Relaxed structures: HfO2

Biaxial strain was applied to HfO2 in the (001) plane. Positive strain is tensile. The atoms and the rest of the lattice relaxed, so that the only stress is the imposed one.

HfO2 (P42/mnm), -2% biaxial strain in the (001) plane, relaxed in PBE (VASP):
{"group": "P4_2/mnm", "cell": {"a": 4.762, "c": 3.267}, "sites": [["Hf", "2a", 0, 0, 0], ["O", "4f", 0.1939, 0.8061, 0.5]]}

HfO2 (P42/mnm), -1% biaxial strain in the (001) plane, relaxed in PBE (VASP):
{"group": "P4_2/mnm", "cell": {"a": 4.811, "c": 3.245}, "sites": [["Hf", "2a", 0, 0, 0], ["O", "4f", 0.1944, 0.8056, 0.5]]}

HfO2 (P42/mnm), +1% biaxial strain in the (001) plane, relaxed in PBE (VASP):
{"group": "P4_2/mnm", "cell": {"a": 4.908, "c": 3.205}, "sites": [["Hf", "2a", 0, 0, 0], ["O", "4f", 0.1949, 0.8051, 0.5]]}

HfO2 (P42/mnm), +2% biaxial strain in the (001) plane, relaxed in PBE (VASP):
{"group": "P4_2/mnm", "cell": {"a": 4.957, "c": 3.188}, "sites": [["Hf", "2a", 0, 0, 0], ["O", "4f", 0.1949, 0.8051, 0.5]]}

HfO2 (P42/mnm), +2% biaxial strain in the (001) plane, other dimensions held, relaxed in PBE (VASP):
{"group": "P4_2/mnm", "cell": {"a": 4.957, "c": 3.224}, "sites": [["Hf", "2a", 0, 0, 0], ["O", "4f", 0.1942, 0.8058, 0.5]]}
